Computed properties of SrIr3In2 (P6/mmm)

SrIr3In2 was derived from SrIr3Ga2 (P6/mmm) by replacing Ga by In.

How was it computed?
VASP relaxed the cell in r2SCAN, with PBE PAW potentials (Sr_sv, In_d, Ir), a 450 eV cutoff, Gaussian smearing of 0.1 eV. That geometry also served for the hybrid HSE06 (VASP). A copy was also relaxed with PBEsol (VASP) and the machine-learned potential SevenNet-0.

Computing times, on virtual CPUs of a shared Intel Xeon server
Method | k-points | One run
r2SCAN (VASP) | 7×7×9 | not given
r2SCAN (GPAW) | 7×7×9 | 96 s on 8 CPUs
PBEsol (VASP) | 7×7×9 | not given
SCAN+rVV10 (VASP) | 7×7×9 | not given
r2SCAN+rVV10 (VASP) | 7×7×9 | not given
HSE06 (VASP) | 6×6×8 | not given
SevenNet-0 | n/a | under 1 s on 1 CPU
One run is the wall time to compute the 6-atom cell from scratch, at fixed geometry with those k-points, plus any analysis of its bands, orbitals and charges, which differs between methods. HSE06 (VASP) takes its exact exchange from every second k-point along each axis.

A machine-learned potential finds that this structure, once disturbed, distorts and gains at least 43 meV per atom. HSE06 tends to make a metal's bands too wide and its moments too large, so a GGA is often nearer to measurement. The density of states is a broadened average over interpolated bands, and can be 20% or more from the value at the Fermi level itself.

What does the calculation predict?
Property | Method and value
Formation energy (eV/atom) | r2SCAN gives −0.252, PBEsol gives −0.132, SevenNet-0 gives −0.149
Volume per atom (Å³) | r2SCAN gives 20.25, PBEsol gives 19.82, SevenNet-0 gives 20.79
Bulk modulus (GPa) | SevenNet-0 gives 118
Density of states at E_F (states/eV per atom) | r2SCAN gives 0.56, HSE06 gives 0.47, PBEsol gives 0.64
Highest phonon at Γ (cm⁻¹) | PBEsol gives 240, SevenNet-0 gives 161

It has no band gap in r2SCAN, and the states at the Fermi level are mainly Ir d. It has none in HSE06 either.

What is known of its stability?
At 0 K, PBEsol finds it unstable, with imaginary vibration at the zone centre (down to 111i cm⁻¹).

Where are the atoms?
data_SrIr3In2
_symmetry_space_group_name_H-M 'P6/mmm'
_symmetry_Int_Tables_number 191
_cell_length_a 5.735
_cell_length_b 5.735
_cell_length_c 4.266
_cell_angle_alpha 90
_cell_angle_beta 90
_cell_angle_gamma 120
loop_
_atom_site_label
_atom_site_fract_x
_atom_site_fract_y
_atom_site_fract_z
In1 0.3333 0.6667 0
Sr1 0 0 0
Ir1 0 0.5 0.5